Relaxed structures: Fe3CoPd2Ni6

One point defect at a time was put into Fe3CoPd2Ni6: Ni-on-Pd antisite (next to 2 Co, 4 Fe, 4 Ni and 2 Pd); Co-on-Pd antisite (next to 4 Fe, 6 Ni and 2 Pd). The perfect cell has 24 atoms. Its lattice was held, and the atoms relaxed.

A neutral Ni-on-Pd antisite (next to 2 Co, 4 Fe, 4 Ni and 2 Pd) in Fe3CoPd2Ni6 (Pm), 24-atom cell, spin-polarized, relaxed in r2SCAN:
24
Lattice="-5.1177 -3.5683 0.0438 -5.1177 3.5683 0.0438 2.6245 0 -7.7145" pbc="T T T"
Ni -3.775 -1.824 -6.414
Pd -1.185 -1.835 -6.43
Ni -3.775 1.824 -6.414
Pd -1.185 1.835 -6.43
Pd -2.533 0 -5.065
Fe 0.137 0 -5.054
Ni -7.652 0 -5.009
Fe -5.063 0 -4.968
Co -3.828 -1.817 -3.782
Co -3.828 1.817 -3.782
Ni -6.363 -1.753 -3.72
Ni -6.363 1.753 -3.72
Ni -0.017 0 -2.556
Fe -7.68 0 -2.515
Ni -5.105 0 -2.499
Fe -2.568 0 -2.496
Ni -3.829 -1.798 -1.29
Ni -3.829 1.798 -1.29
Ni -6.398 -1.783 -1.242
Ni -6.398 1.783 -1.242
Fe -0.058 0 -0.078
Ni -7.606 0 -0.015
Fe -5.144 0 -0.045
Ni -2.534 0 -0.037

A neutral Ni-on-Pd antisite (next to 2 Co, 4 Fe, 4 Ni and 2 Pd) in Fe3CoPd2Ni6 (Pm), 24-atom cell, spin-polarized, relaxed in PBEsol:
24
Lattice="-5.0849 -3.5329 0.0401 -5.0849 3.5329 0.0401 2.6027 0 -7.6442" pbc="T T T"
Ni -3.758 -1.805 -6.351
Pd -1.188 -1.816 -6.376
Ni -3.758 1.805 -6.351
Pd -1.188 1.816 -6.376
Ni -7.615 0 -4.961
Pd -2.524 0 -5.014
Fe 0.131 0 -5.014
Fe -5.029 0 -4.935
Co -3.81 -1.801 -3.749
Ni -6.322 -1.734 -3.694
Ni -6.322 1.734 -3.694
Co -3.81 1.801 -3.749
Fe -7.628 0 -2.493
Ni -5.06 0 -2.488
Fe -2.546 0 -2.474
Ni -0.007 0 -2.541
Ni -3.807 -1.778 -1.288
Ni -3.807 1.778 -1.288
Ni -6.353 -1.766 -1.23
Ni -6.353 1.766 -1.23
Fe -0.064 0 -0.078
Ni -7.557 0 -0.017
Fe -5.117 0 -0.047
Ni -2.518 0 -0.039

A neutral Co-on-Pd antisite (next to 4 Fe, 6 Ni and 2 Pd) in Fe3CoPd2Ni6 (Pm), 24-atom cell, spin-polarized, relaxed in r2SCAN:
24
Lattice="-5.1177 -3.5683 0.0438 -5.1177 3.5683 0.0438 2.6245 0 -7.7145" pbc="T T T"
Ni -3.759 -1.784 -6.469
Co -1.18 -1.784 -6.448
Ni -3.814 1.784 -6.422
Pd -1.159 1.784 -6.449
Fe 0.057 -0.069 -5.079
Pd -2.525 -0.03 -5.087
Pd -7.643 0.03 -5.044
Fe -5.061 0.069 -5.035
Co -3.864 -1.784 -3.776
Co -3.84 1.784 -3.761
Ni -6.36 -1.784 -3.71
Ni -6.347 1.784 -3.705
Fe -7.685 0.015 -2.454
Ni -5.12 -0.003 -2.5
Fe -2.567 -0.015 -2.498
Ni -0.002 0.003 -2.543
Ni -3.829 -1.784 -1.262
Ni -3.822 1.784 -1.284
Ni -6.406 -1.784 -1.25
Ni -6.381 1.784 -1.217
Fe -5.115 -3.52 -0.028
Ni -7.639 0.026 0.022
Fe -5.115 -0.048 -0.028
Ni -2.521 -0.026 -0.022

A neutral Co-on-Pd antisite (next to 4 Fe, 6 Ni and 2 Pd) in Fe3CoPd2Ni6 (Pm), 24-atom cell, spin-polarized, relaxed in PBEsol:
24
Lattice="-5.0849 -3.5329 0.0401 -5.0849 3.5329 0.0401 2.6027 0 -7.6442" pbc="T T T"
Ni -3.748 -1.766 -6.401
Co -1.179 -1.766 -6.404
Ni -3.804 1.766 -6.355
Pd -1.171 1.766 -6.398
Fe 0.055 -0.065 -5.04
Pd -7.601 0.037 -4.996
Pd -2.516 -0.037 -5.036
Fe -5.03 0.065 -5
Ni -6.318 -1.766 -3.687
Co -3.845 -1.766 -3.727
Ni -6.296 1.766 -3.685
Co -3.818 1.766 -3.73
Ni -5.073 -0.003 -2.49
Fe -2.544 -0.018 -2.476
Ni 0.012 0.003 -2.53
Fe -7.629 0.018 -2.436
Ni -3.808 -1.766 -1.251
Ni -3.799 1.766 -1.285
Ni -6.366 -1.766 -1.236
Ni -6.33 1.766 -1.212
Fe -5.089 -3.482 -0.029
Fe -5.089 -0.051 -0.029
Ni -7.596 0.031 0.019
Ni -2.511 -0.031 -0.021
